Relaxed structures from a DFT study of interstitial Ti in BP (F-43m)

They can include metastable forms and reference structures, such as a clean host or a free molecule. Learned potentials proposed many of the starting structures, and made any amorphous part.

A periodic cell (B64P64Ti, charge +1, net moment 3 μB), relaxed in r2SCAN:
129
Lattice="-9.0723 0 9.0723 0 9.0723 9.0723 -9.0723 9.0723 0" pbc="T T T"
B 0 0.001 0.002
B -2.268 2.268 0.002
B -4.517 4.517 0.035
B -6.824 6.824 0.035
B -2.265 0.002 2.266
B -4.533 2.27 2.269
B -0.003 2.266 2.266
B -6.803 4.537 2.274
B -2.27 4.532 2.269
B -9.07 6.808 2.27
B -4.537 6.802 2.274
B -6.807 9.071 2.27
P -3.404 3.403 3.404
P -5.67 5.669 3.407
P -7.935 7.936 3.406
P -10.206 10.206 3.403
B -4.516 0.034 4.516
B -6.802 2.272 4.538
B -2.269 2.269 4.532
B -9.067 4.538 4.538
B -4.537 4.536 4.538
B -0.035 4.516 4.516
B -11.305 6.824 4.517
B -6.803 6.803 4.539
B -2.273 6.802 4.537
B -9.071 9.072 4.534
B -4.538 9.067 4.538
B -6.823 11.308 4.517
P -5.67 3.405 5.672
P -7.935 5.67 5.673
P -3.405 5.669 5.672
P -10.192 7.946 5.669
P -5.671 7.935 5.673
P -12.466 10.22 5.668
P -7.945 10.193 5.669
P -10.22 12.466 5.669
B -6.826 0.036 6.825
B -9.072 2.269 6.811
B -4.536 2.272 6.804
B -11.304 4.515 6.825
B -6.802 4.537 6.806
B -2.272 4.535 6.804
B -9.068 6.804 6.805
B -4.537 6.803 6.806
B -0.037 6.826 6.826
B -11.331 9.082 6.796
B -6.805 9.069 6.805
B -2.269 9.073 6.811
B -9.081 11.332 6.796
B -4.515 11.307 6.825
B -13.539 6.875 6.872
B -6.875 13.54 6.872
P -7.935 3.404 7.938
P -10.192 5.669 7.947
P -5.67 5.67 7.939
P -7.938 7.938 7.941
P -3.405 7.936 7.938
P -14.744 10.221 7.947
P -10.206 10.206 7.938
P -5.669 10.193 7.946
P -12.476 12.474 7.94
P -10.222 14.743 7.947
P -12.44 7.972 7.972
P -7.972 12.441 7.972
B -6.808 2.268 9.073
B -9.072 4.531 9.073
B -4.537 4.537 9.071
B -11.331 6.796 9.082
B -6.804 6.803 9.072
B -2.268 6.809 9.072
B -13.617 9.082 9.082
B -9.072 9.072 9.073
B -4.532 9.074 9.073
B -11.341 11.341 9.073
B -6.796 11.332 9.081
B -9.082 13.617 9.082
P -10.207 3.402 10.208
P -12.467 5.669 10.22
P -7.946 5.666 10.194
P -14.743 7.945 10.221
P -10.206 7.937 10.208
P -5.667 7.946 10.193
P -17.01 10.205 10.208
P -12.476 10.207 10.208
P -7.936 10.206 10.207
P -3.401 10.207 10.208
P -14.745 12.467 10.194
P -10.207 12.476 10.207
P -5.669 12.467 10.22
P -12.466 14.745 10.193
P -7.946 14.743 10.221
P -10.205 17.01 10.207
B -6.825 4.516 11.309
B -9.081 6.795 11.333
B -4.515 6.824 11.309
B -11.342 9.072 11.341
B -6.795 9.081 11.332
B -13.618 11.333 11.333
B -9.072 11.341 11.341
B -11.332 13.618 11.332
P -14.742 14.742 12.339
P -7.973 7.973 12.441
P -12.439 12.44 12.441
P -10.221 5.668 12.467
P -12.475 7.938 12.475
P -14.744 10.192 12.468
P -10.207 10.207 12.475
P -5.668 10.22 12.467
P -17.015 12.47 12.472
P -7.938 12.474 12.476
P -10.191 14.743 12.467
P -12.469 17.014 12.472
B -6.874 6.874 13.54
B -13.538 13.54 13.539
B -9.082 9.082 13.619
B -11.331 11.332 13.619
P -10.224 7.947 14.744
P -12.467 10.191 14.744
P -7.947 10.223 14.744
P -14.741 12.338 14.744
P -10.19 12.466 14.744
P -17.151 14.743 14.744
Ti -14.742 14.742 14.743
P -12.335 14.741 14.743
P -14.743 17.15 14.744
P -10.206 10.206 17.015
P -12.472 12.474 17.013
P -17.013 17.012 17.014
P -14.743 14.743 17.146

A periodic cell (B27P27Ti, charge +3, net moment 1 μB), relaxed in HSE06:
55
Lattice="-6.8043 0 6.8043 0 6.8043 6.8043 -6.8043 6.8043 0" pbc="T T T"
B -2.26 2.261 0.041
B -4.567 4.563 0.041
B -6.816 6.814 0.031
B -2.263 0.035 2.268
B -4.545 2.281 2.29
B -0.038 2.262 2.267
B -2.282 4.543 2.29
B -6.789 4.562 2.267
B -4.564 6.789 2.268
P -3.413 3.412 3.413
P -5.675 5.673 3.414
P -7.956 7.955 3.414
B -6.816 6.814 4.526
B -4.57 0.032 4.583
B -6.793 2.257 4.585
B -2.283 2.282 4.55
B -4.544 4.542 4.55
B -9.003 4.619 4.599
B -0.034 4.567 4.584
B -2.257 6.792 4.583
B -4.627 9.008 4.599
P -5.677 3.416 5.676
P -7.912 5.72 5.716
P -3.417 5.674 5.676
P -5.719 7.909 5.716
P -10.215 7.955 5.676
P -7.955 10.213 5.676
B -4.569 2.258 6.793
B -6.813 4.531 6.821
B -2.258 4.566 6.793
B -9.1 6.818 6.821
B -4.531 6.81 6.821
B -6.819 9.098 6.821
P -10.218 10.217 7.796
P -5.712 5.713 7.921
P -7.919 7.916 7.921
P -7.954 3.421 7.954
P -10.209 5.675 7.953
P -12.485 7.949 7.951
P -3.423 7.954 7.953
P -5.677 10.208 7.954
P -7.95 12.483 7.951
B -4.595 4.585 8.995
B -9.036 9.044 8.996
B -6.816 6.814 9.106
P -7.953 5.675 10.212
P -10.225 7.809 10.236
P -5.678 7.953 10.212
P -12.624 10.21 10.235
Ti -10.218 10.216 10.23
P -7.811 10.223 10.236
P -10.211 12.623 10.236
P -7.945 7.944 12.496
P -12.491 12.488 12.496
P -10.218 10.216 12.613

A periodic cell (B27P27Ti, charge +2, net moment 2 μB), relaxed in HSE06:
55
Lattice="-6.8043 0 6.8043 0 6.8043 6.8043 -6.8043 6.8043 0" pbc="T T T"
B -2.252 2.255 0.019
B -4.553 4.547 0.019
B -6.805 6.803 0.015
B -2.246 0.022 2.259
B -0.027 2.246 2.259
B -4.534 2.269 2.276
B -2.271 4.532 2.276
B -6.777 4.555 2.258
B -4.558 6.779 2.259
P -3.403 3.4 3.4
P -5.666 5.665 3.404
P -7.942 7.94 3.405
B -2.273 2.271 4.54
B -4.532 4.531 4.54
B -6.804 6.802 4.528
B -4.557 0.018 4.561
B -6.782 2.247 4.563
B -8.98 4.619 4.577
B -0.022 4.553 4.563
B -2.247 6.782 4.56
B -4.627 8.984 4.58
P -5.666 3.401 5.664
P -7.906 5.702 5.715
P -3.4 5.664 5.662
P -10.208 7.941 5.663
P -5.704 7.903 5.715
P -7.941 10.203 5.664
B -4.558 2.247 6.786
B -6.798 4.518 6.814
B -2.246 4.554 6.786
B -9.092 6.809 6.814
B -4.518 6.796 6.813
B -6.811 9.087 6.815
P -10.206 10.205 7.786
P -7.942 3.404 7.942
P -10.205 5.662 7.941
P -5.691 5.692 7.916
P -12.477 7.936 7.939
P -7.918 7.913 7.915
P -3.405 7.942 7.941
P -5.666 10.201 7.941
P -7.936 12.473 7.938
B -4.582 4.57 8.996
B -9.023 9.037 8.997
B -6.804 6.802 9.093
P -7.942 5.663 10.203
P -10.229 7.802 10.223
P -5.666 7.941 10.203
P -12.61 10.186 10.222
Ti -10.206 10.204 10.21
P -7.801 10.222 10.219
P -10.184 12.607 10.223
P -7.934 7.934 12.475
P -12.479 12.476 12.476
P -10.208 10.204 12.58

A periodic cell (B27P27Ti, charge +1, net moment 3 μB), relaxed in HSE06:
55
Lattice="-6.8043 0 6.8043 0 6.8043 6.8043 -6.8043 6.8043 0" pbc="T T T"
B -2.251 2.25 0.029
B -4.553 4.55 0.029
B -6.804 6.803 0.012
B -2.25 0.021 2.26
B -0.021 2.25 2.261
B -4.535 2.268 2.277
B -2.269 4.533 2.277
B -6.783 4.551 2.26
B -4.554 6.779 2.26
P -3.402 3.4 3.4
P -5.669 5.666 3.4
P -7.939 7.939 3.4
B -4.534 4.532 4.54
B -6.804 6.803 4.529
B -9.074 9.073 4.54
B -4.551 0.018 4.562
B -6.786 2.252 4.561
B -0.018 4.549 4.561
B -9.009 4.599 4.603
B -2.253 6.783 4.562
B -4.599 9.005 4.603
P -5.668 3.4 5.666
P -7.91 5.695 5.693
P -3.403 5.665 5.666
P -10.206 7.94 5.666
P -5.698 7.91 5.693
P -7.94 10.205 5.665
B -4.552 2.25 6.789
B -6.804 4.521 6.811
B -2.252 4.55 6.789
B -9.085 6.803 6.81
B -4.524 6.802 6.811
B -6.805 9.084 6.81
P -10.206 10.205 7.81
P -7.94 3.4 7.94
P -10.207 5.666 7.94
P -5.693 5.69 7.911
P -12.475 7.936 7.937
P -7.916 7.915 7.911
P -3.401 7.939 7.94
P -5.669 10.205 7.94
P -7.938 12.473 7.937
B -4.593 4.594 9.006
B -9.016 9.011 9.006
B -6.804 6.802 9.09
P -7.94 5.666 10.207
P -10.211 7.811 10.202
P -5.669 7.939 10.207
P -12.597 10.201 10.202
Ti -10.206 10.204 10.206
P -7.816 10.208 10.201
P -10.202 12.598 10.202
P -7.938 7.935 12.477
P -12.475 12.474 12.477
P -10.206 10.204 12.605

A periodic cell (B27P27Ti), relaxed in HSE06:
55
Lattice="-6.8043 0 6.8043 0 6.8043 6.8043 -6.8043 6.8043 0" pbc="T T T"
B -0.03 2.237 2.258
B -4.531 2.269 2.274
B -2.272 4.532 2.271
B -6.779 4.56 2.266
B -9.042 6.818 2.267
B -4.568 6.778 2.257
P -3.401 3.401 3.402
P -5.676 5.678 3.407
P -7.933 7.926 3.406
B -4.537 0.007 4.54
B -6.787 2.266 4.546
B -4.536 4.536 4.542
B -0.021 4.536 4.548
B -2.263 6.788 4.542
B -9.073 9.068 4.542
B -8.942 4.65 4.602
B -6.797 6.81 4.563
B -4.655 8.957 4.56
P -5.674 3.401 5.667
P -7.9 5.705 5.734
P -3.397 5.673 5.665
P -10.211 7.931 5.664
P -5.692 7.92 5.729
P -7.938 10.205 5.668
B -4.558 2.245 6.774
B -9.064 2.269 6.808
B -6.789 4.53 6.834
B -2.252 4.552 6.778
B -9.083 6.819 6.833
B -4.521 6.792 6.832
B -6.817 9.081 6.834
B -4.541 11.335 6.807
P -10.212 10.203 7.767
P -7.941 3.394 7.937
P -10.215 5.665 7.935
P -5.668 5.671 7.947
P -12.482 7.931 7.924
P -7.941 7.938 7.948
P -3.393 7.941 7.94
P -5.665 10.211 7.94
P -7.934 12.471 7.931
B -4.587 4.503 9.007
B -9.054 9.077 9.011
B -6.805 6.804 9.093
P -7.943 5.665 10.206
P -10.285 7.807 10.236
P -5.665 7.939 10.205
P -12.608 10.15 10.219
Ti -10.202 10.208 10.191
P -7.819 10.273 10.241
P -10.122 12.578 10.252
P -7.942 7.944 12.453
P -10.187 10.221 12.511
P -12.47 12.463 12.453
B -6.806 6.799 13.6

A periodic cell (B27P27Ti, charge -1, net moment 1 μB), relaxed in HSE06:
55
Lattice="-6.8043 0 6.8043 0 6.8043 6.8043 -6.8043 6.8043 0" pbc="T T T"
B -2.26 2.265 0.015
B -4.543 4.535 0.015
B -0.023 2.245 2.263
B -4.534 2.267 2.274
B -2.27 4.533 2.273
B -6.785 4.555 2.267
B -9.05 6.816 2.268
B -4.559 6.784 2.262
P -3.402 3.4 3.403
P -5.676 5.678 3.398
P -7.933 7.926 3.398
B -6.791 2.27 4.548
B -4.537 4.538 4.542
B -11.339 6.812 4.546
B -2.268 6.791 4.545
B -9.071 9.067 4.542
B -6.819 11.336 4.548
B -8.982 4.618 4.604
B -6.801 6.806 4.554
B -4.622 8.986 4.579
P -5.673 3.399 5.669
P -7.912 5.689 5.705
P -3.396 5.673 5.669
P -10.212 7.932 5.668
P -5.688 7.925 5.702
P -7.935 10.207 5.67
B -4.551 2.253 6.782
B -6.794 4.532 6.826
B -2.255 4.546 6.784
B -9.079 6.81 6.825
B -4.527 6.798 6.824
B 0 6.802 6.802
B -6.812 9.076 6.826
P -10.209 10.204 7.793
P -7.938 3.392 7.937
P -10.217 5.668 7.937
P -5.668 5.669 7.942
P -12.477 7.936 7.929
P -7.941 7.937 7.943
P -3.39 7.937 7.939
P -5.671 10.214 7.939
P -7.937 12.472 7.931
B -4.587 4.528 9.015
B -9.036 9.064 9.018
B -6.804 6.803 9.091
P -7.939 5.668 10.212
P -10.262 7.823 10.219
P -5.669 7.937 10.213
P -12.592 10.165 10.202
Ti -10.206 10.204 10.186
P -7.828 10.25 10.213
P -10.148 12.575 10.228
P -7.945 7.945 12.459
P -12.469 12.463 12.46
P -10.194 10.216 12.55

A periodic cell (B27P27Ti, charge +4), relaxed in HSE06:
55
Lattice="-6.8043 0 6.8043 0 6.8043 6.8043 -6.8043 6.8043 0" pbc="T T T"
B -2.256 2.254 0.044
B -4.571 4.57 0.044
B -6.815 6.814 0.041
B -2.263 0.035 2.27
B -4.546 2.281 2.287
B -0.038 2.263 2.267
B -2.281 4.543 2.288
B -6.788 4.562 2.267
B -4.564 6.789 2.27
P -3.413 3.412 3.408
P -5.67 5.669 3.418
P -7.961 7.96 3.417
B -2.286 2.286 4.546
B -4.541 4.538 4.547
B -6.816 6.815 4.512
B -4.576 0.033 4.587
B -6.795 2.249 4.587
B -9.017 4.6 4.598
B -0.032 4.575 4.587
B -2.25 6.791 4.588
B -4.612 9.025 4.597
P -5.674 3.418 5.67
P -7.912 5.719 5.713
P -3.42 5.669 5.673
P -5.719 7.91 5.713
P -10.212 7.96 5.672
P -7.957 10.211 5.67
B -4.572 2.259 6.8
B -6.814 4.523 6.813
B -2.256 4.566 6.8
B -9.107 6.816 6.814
B -4.525 6.813 6.814
B -6.817 9.106 6.813
P -10.218 10.217 7.803
P -5.722 5.721 7.907
P -7.91 7.909 7.907
P -7.956 3.423 7.955
P -10.208 5.674 7.957
P -12.486 7.949 7.96
P -3.423 7.954 7.957
P -5.676 10.205 7.955
P -7.95 12.483 7.96
B -4.611 4.603 9.009
B -9.022 9.026 9.009
B -6.816 6.815 9.105
P -7.956 5.672 10.211
P -10.207 7.8 10.224
P -5.675 7.956 10.211
P -12.633 10.227 10.22
Ti -10.218 10.217 10.235
P -7.801 10.206 10.22
P -10.228 12.632 10.224
P -7.94 7.938 12.506
P -12.494 12.495 12.505
P -10.218 10.216 12.647

A periodic cell (B27P27Ti, charge -2), relaxed in HSE06:
55
Lattice="-6.8043 0 6.8043 0 6.8043 6.8043 -6.8043 6.8043 0" pbc="T T T"
B -0.012 0.01 0.012
B -2.274 2.275 0.032
B -4.552 4.552 0.032
B -2.264 0.03 2.274
B -4.546 2.28 2.284
B -0.025 2.263 2.28
B -2.28 4.546 2.287
B -6.801 4.56 2.276
B -4.565 6.797 2.279
P -3.413 3.412 3.416
P -5.691 5.685 3.406
P -7.944 7.942 3.405
B -4.543 0.02 4.561
B -6.808 2.282 4.559
B -4.551 4.548 4.553
B -0.021 4.544 4.562
B -9.018 4.616 4.607
B -6.821 6.811 4.555
B -2.282 6.803 4.563
B -4.597 9.03 4.629
B -9.081 9.079 4.554
P -5.686 3.406 5.682
P -7.937 5.691 5.702
P -3.41 5.682 5.683
P -10.223 7.944 5.683
P -5.697 7.934 5.693
P -7.948 10.221 5.682
B -4.556 2.269 6.801
B -6.809 4.542 6.835
B -2.274 4.552 6.804
B -9.085 6.821 6.835
B -4.544 6.81 6.829
B -6.819 9.087 6.828
P -10.219 10.212 7.833
P -7.946 3.403 7.949
P -10.228 5.684 7.95
P -12.487 7.947 7.943
P -3.401 7.949 7.945
P -5.682 10.228 7.945
P -7.95 12.483 7.942
P -5.678 5.678 7.957
P -7.948 7.953 7.956
B -4.582 4.574 9.038
B -9.072 9.034 9.034
B -6.814 6.815 9.104
P -7.948 5.681 10.23
P -10.24 7.84 10.201
P -5.681 7.949 10.227
P -12.591 10.193 10.205
Ti -10.216 10.218 10.208
P -7.846 10.256 10.214
P -10.178 12.592 10.212
P -7.959 7.958 12.477
P -12.477 12.476 12.478
P -10.23 10.205 12.59

A periodic cell (B27P27Ti, net moment 2 μB), relaxed in HSE06:
55
Lattice="-6.8043 0 6.8043 0 6.8043 6.8043 -6.8043 6.8043 0" pbc="T T T"
B -2.254 2.258 0.021
B -4.546 4.54 0.023
B -6.801 6.798 0.003
B -2.246 0.019 2.263
B -0.031 2.245 2.254
B -4.532 2.267 2.276
B -6.788 4.548 2.269
B -2.269 4.532 2.275
B -4.556 6.784 2.263
P -3.399 3.399 3.402
P -5.671 5.67 3.399
P -7.935 7.932 3.398
B -4.534 4.534 4.541
B -6.797 6.807 4.542
B -9.072 9.068 4.542
B -4.544 0.015 4.551
B -6.791 2.265 4.554
B -0.023 4.543 4.555
B -9.012 4.624 4.614
B -2.26 6.788 4.553
B -4.63 9.023 4.58
P -5.67 3.4 5.668
P -7.904 5.693 5.7
P -3.398 5.668 5.668
P -10.212 7.936 5.668
P -5.683 7.918 5.695
P -7.937 10.207 5.668
B -4.55 2.252 6.787
B -6.795 4.529 6.822
B -2.251 4.543 6.788
B -9.08 6.805 6.814
B -4.523 6.798 6.82
B -6.803 9.078 6.814
P -10.19 10.189 7.808
P -7.94 3.395 7.936
P -10.211 5.668 7.939
P -5.676 5.677 7.933
P -12.479 7.937 7.932
P -7.922 7.921 7.921
P -3.393 7.938 7.939
P -5.67 10.207 7.942
P -7.939 12.471 7.936
B -4.597 4.547 9.02
B -9.026 9.019 9.006
B -6.801 6.8 9.091
P -7.94 5.668 10.21
P -10.208 7.834 10.196
P -5.67 7.94 10.209
P -12.626 10.169 10.203
Ti -10.234 10.224 10.193
P -7.851 10.213 10.207
P -10.153 12.601 10.227
P -7.939 7.94 12.471
P -12.47 12.465 12.463
P -10.185 10.217 12.576

A periodic cell (B27P27Ti, charge +1, net moment 1 μB), relaxed in HSE06:
55
Lattice="-6.8043 0 6.8043 0 6.8043 6.8043 -6.8043 6.8043 0" pbc="T T T"
B -2.261 2.267 0.013
B -4.547 4.537 0.014
B -6.805 6.805 0.005
B -2.248 0.017 2.264
B -4.533 2.269 2.276
B -0.022 2.252 2.265
B -2.272 4.532 2.277
B -6.776 4.554 2.257
B -4.558 6.782 2.262
P -3.403 3.401 3.403
P -5.672 5.671 3.402
P -7.937 7.936 3.402
B -4.535 4.535 4.543
B -6.807 6.801 4.543
B -9.074 9.071 4.542
B -4.548 0.013 4.555
B -6.782 2.256 4.559
B -0.02 4.543 4.56
B -8.962 4.619 4.58
B -2.255 6.787 4.555
B -4.636 8.97 4.591
P -5.671 3.4 5.667
P -7.911 5.698 5.717
P -3.396 5.669 5.664
P -10.211 7.936 5.665
P -5.705 7.902 5.719
P -7.937 10.204 5.667
B -4.559 2.248 6.776
B -6.796 4.526 6.823
B -2.245 4.555 6.775
B -9.086 6.813 6.824
B -4.522 6.792 6.822
B -6.816 9.077 6.825
P -10.21 10.209 7.761
P -7.942 3.401 7.941
P -10.209 5.664 7.94
P -5.68 5.681 7.931
P -12.477 7.938 7.935
P -7.932 7.925 7.935
P -3.4 7.941 7.94
P -5.667 10.204 7.939
P -7.934 12.473 7.933
B -4.561 4.538 8.977
B -9.04 9.078 8.984
B -6.805 6.803 9.093
P -7.941 5.665 10.206
P -10.261 7.809 10.247
P -5.667 7.939 10.206
P -12.589 10.173 10.241
Ti -10.199 10.195 10.181
P -7.799 10.247 10.235
P -10.169 12.586 10.24
P -7.94 7.943 12.467
P -10.215 10.204 12.534
P -12.475 12.47 12.47

A periodic cell (B27P27Ti, charge +3, net moment 1 μB), relaxed in DD-RSH-CAM:
55
Lattice="-6.8043 0 6.8043 0 6.8043 6.8043 -6.8043 6.8043 0" pbc="T T T"
B -2.26 2.261 0.042
B -4.567 4.563 0.042
B -6.816 6.814 0.032
B -2.263 0.035 2.268
B -4.545 2.282 2.291
B -0.038 2.262 2.267
B -2.282 4.543 2.291
B -6.789 4.562 2.267
B -4.564 6.789 2.268
P -3.413 3.412 3.412
P -5.675 5.673 3.414
P -7.956 7.955 3.414
B -6.816 6.814 4.526
B -4.57 0.032 4.584
B -6.793 2.256 4.585
B -2.284 2.283 4.55
B -4.543 4.542 4.55
B -9.002 4.621 4.6
B -0.034 4.568 4.585
B -2.257 6.792 4.584
B -4.628 9.007 4.6
P -5.676 3.416 5.676
P -7.911 5.72 5.716
P -3.417 5.673 5.675
P -5.72 7.908 5.716
P -10.215 7.955 5.675
P -7.955 10.213 5.676
B -4.569 2.258 6.793
B -6.812 4.53 6.821
B -2.258 4.566 6.793
B -9.101 6.818 6.821
B -4.53 6.81 6.821
B -6.819 9.098 6.821
P -10.218 10.217 7.796
P -5.713 5.714 7.92
P -7.918 7.915 7.92
P -7.954 3.421 7.953
P -10.208 5.674 7.953
P -12.485 7.95 7.951
P -3.423 7.954 7.953
P -5.677 10.207 7.953
P -7.951 12.483 7.952
B -4.596 4.586 8.994
B -9.035 9.042 8.995
B -6.816 6.814 9.106
P -7.953 5.675 10.211
P -10.224 7.809 10.236
P -5.678 7.954 10.211
P -12.624 10.211 10.235
Ti -10.218 10.216 10.23
P -7.812 10.222 10.235
P -10.212 12.623 10.236
P -7.945 7.944 12.496
P -12.491 12.489 12.496
P -10.218 10.216 12.614

A periodic cell (B27P27Ti, charge +2, net moment 2 μB), relaxed in DD-RSH-CAM:
55
Lattice="-6.8043 0 6.8043 0 6.8043 6.8043 -6.8043 6.8043 0" pbc="T T T"
B -2.252 2.252 0.02
B -4.552 4.548 0.021
B -6.804 6.802 0.006
B -2.244 0.025 2.26
B -0.027 2.244 2.259
B -4.533 2.27 2.276
B -2.271 4.531 2.276
B -6.777 4.557 2.259
B -4.56 6.777 2.261
P -3.401 3.4 3.4
P -5.67 5.668 3.405
P -7.938 7.938 3.404
B -2.27 2.269 4.539
B -4.533 4.531 4.539
B -6.805 6.803 4.536
B -4.556 0.022 4.558
B -6.781 2.249 4.56
B -8.981 4.623 4.585
B -0.023 4.552 4.56
B -2.249 6.779 4.558
B -4.629 8.981 4.588
P -5.668 3.403 5.664
P -7.905 5.701 5.716
P -3.403 5.665 5.664
P -10.205 7.94 5.664
P -5.704 7.901 5.717
P -7.941 10.203 5.664
B -4.558 2.246 6.784
B -6.8 4.518 6.818
B -2.246 4.555 6.783
B -9.089 6.808 6.816
B -4.519 6.797 6.817
B -6.809 9.087 6.817
P -10.206 10.205 7.787
P -7.943 3.401 7.942
P -10.205 5.664 7.942
P -5.691 5.691 7.914
P -12.478 7.934 7.936
P -7.917 7.914 7.914
P -3.403 7.941 7.941
P -5.666 10.203 7.942
P -7.935 12.476 7.936
B -4.584 4.576 8.999
B -9.022 9.031 8.999
B -6.804 6.802 9.09
P -7.941 5.664 10.2
P -10.231 7.804 10.224
P -5.667 7.941 10.199
P -12.606 10.183 10.22
Ti -10.208 10.204 10.21
P -7.805 10.225 10.22
P -10.183 12.608 10.222
P -7.936 7.935 12.47
P -12.476 12.474 12.47
P -10.207 10.203 12.579

A periodic cell (B27P27Ti, charge +1, net moment 3 μB), relaxed in DD-RSH-CAM:
55
Lattice="-6.8043 0 6.8043 0 6.8043 6.8043 -6.8043 6.8043 0" pbc="T T T"
B -2.251 2.25 0.029
B -4.553 4.55 0.029
B -6.804 6.803 0.012
B -2.25 0.021 2.26
B -0.021 2.25 2.261
B -4.535 2.268 2.277
B -2.269 4.533 2.277
B -6.783 4.551 2.26
B -4.554 6.779 2.26
P -3.402 3.4 3.4
P -5.669 5.666 3.4
P -7.939 7.939 3.4
B -4.534 4.532 4.54
B -6.804 6.803 4.529
B -9.074 9.073 4.54
B -4.551 0.018 4.562
B -6.786 2.252 4.561
B -0.018 4.549 4.561
B -9.009 4.599 4.603
B -2.253 6.783 4.562
B -4.599 9.005 4.603
P -5.668 3.4 5.666
P -7.91 5.695 5.693
P -3.403 5.665 5.666
P -10.206 7.94 5.666
P -5.698 7.91 5.693
P -7.94 10.205 5.665
B -4.552 2.25 6.789
B -6.804 4.521 6.811
B -2.252 4.55 6.789
B -9.085 6.803 6.81
B -4.524 6.802 6.811
B -6.805 9.084 6.81
P -10.206 10.205 7.81
P -7.94 3.4 7.94
P -10.207 5.666 7.94
P -5.693 5.69 7.911
P -12.475 7.936 7.937
P -7.916 7.915 7.911
P -3.401 7.939 7.94
P -5.669 10.205 7.94
P -7.938 12.473 7.937
B -4.593 4.594 9.006
B -9.016 9.011 9.006
B -6.804 6.802 9.09
P -7.94 5.666 10.207
P -10.211 7.811 10.202
P -5.669 7.939 10.207
P -12.597 10.201 10.202
Ti -10.206 10.204 10.206
P -7.816 10.208 10.201
P -10.202 12.598 10.202
P -7.938 7.935 12.477
P -12.475 12.474 12.477
P -10.206 10.204 12.605

A periodic cell (B27P27Ti), relaxed in DD-RSH-CAM:
55
Lattice="-6.8043 0 6.8043 0 6.8043 6.8043 -6.8043 6.8043 0" pbc="T T T"
B -0.029 2.238 2.259
B -4.531 2.269 2.275
B -2.272 4.532 2.272
B -6.779 4.559 2.267
B -9.043 6.818 2.267
B -4.568 6.779 2.257
P -3.401 3.402 3.402
P -5.676 5.678 3.406
P -7.934 7.927 3.405
B -4.538 0.007 4.541
B -6.787 2.265 4.548
B -4.536 4.536 4.543
B -0.02 4.537 4.549
B -2.262 6.789 4.544
B -9.074 9.068 4.542
B -8.944 4.648 4.602
B -6.797 6.81 4.562
B -4.654 8.959 4.561
P -5.673 3.401 5.667
P -7.901 5.704 5.732
P -3.397 5.672 5.664
P -10.212 7.932 5.663
P -5.692 7.92 5.728
P -7.938 10.205 5.668
B -4.558 2.245 6.775
B -9.064 2.268 6.81
B -6.79 4.529 6.833
B -2.251 4.553 6.779
B -9.085 6.818 6.832
B -4.52 6.792 6.831
B -0.001 6.8 6.798
B -6.817 9.082 6.833
B -4.542 11.336 6.808
P -10.211 10.204 7.766
P -7.941 3.395 7.938
P -10.215 5.665 7.936
P -5.669 5.671 7.944
P -12.482 7.932 7.924
P -7.941 7.938 7.945
P -3.393 7.94 7.94
P -5.666 10.21 7.941
P -7.934 12.471 7.931
B -4.588 4.505 9.005
B -9.053 9.076 9.009
B -6.805 6.804 9.092
P -7.942 5.665 10.206
P -10.282 7.807 10.236
P -5.666 7.939 10.204
P -12.608 10.153 10.219
Ti -10.202 10.207 10.19
P -7.819 10.27 10.239
P -10.125 12.579 10.25
P -7.942 7.943 12.455
P -10.187 10.22 12.515
P -12.47 12.464 12.454

A periodic cell (B27P27Ti, charge -1, net moment 1 μB), relaxed in DD-RSH-CAM:
55
Lattice="-6.8043 0 6.8043 0 6.8043 6.8043 -6.8043 6.8043 0" pbc="T T T"
B -2.26 2.265 0.016
B -4.544 4.536 0.016
B -0.022 2.245 2.263
B -4.534 2.267 2.274
B -2.27 4.533 2.274
B -6.786 4.554 2.268
B -9.05 6.816 2.268
B -4.558 6.785 2.263
P -3.402 3.4 3.402
P -5.675 5.677 3.398
P -7.934 7.927 3.398
B -6.792 2.268 4.55
B -4.537 4.538 4.543
B -11.34 6.812 4.547
B -2.266 6.791 4.547
B -9.071 9.067 4.542
B -6.818 11.337 4.549
B -8.984 4.617 4.604
B -6.801 6.806 4.553
B -4.621 8.987 4.581
P -5.673 3.399 5.669
P -7.913 5.688 5.703
P -3.396 5.673 5.669
P -10.212 7.933 5.668
P -5.688 7.925 5.7
P -7.936 10.207 5.669
B -4.551 2.253 6.783
B -6.795 4.531 6.825
B -2.255 4.547 6.785
B -9.08 6.809 6.824
B -4.526 6.798 6.824
B -6.812 9.076 6.826
B -6.804 13.606 6.804
P -10.209 10.204 7.792
P -7.938 3.392 7.937
P -10.217 5.668 7.937
P -5.668 5.669 7.94
P -12.477 7.936 7.929
P -7.941 7.937 7.94
P -3.391 7.936 7.939
P -5.671 10.213 7.939
P -7.936 12.472 7.931
B -4.588 4.531 9.013
B -9.035 9.062 9.015
B -6.804 6.803 9.09
P -7.939 5.668 10.212
P -10.259 7.823 10.218
P -5.669 7.937 10.212
P -12.592 10.168 10.202
Ti -10.206 10.204 10.186
P -7.828 10.247 10.213
P -10.151 12.576 10.227
P -7.944 7.944 12.461
P -12.47 12.463 12.461
P -10.195 10.216 12.554
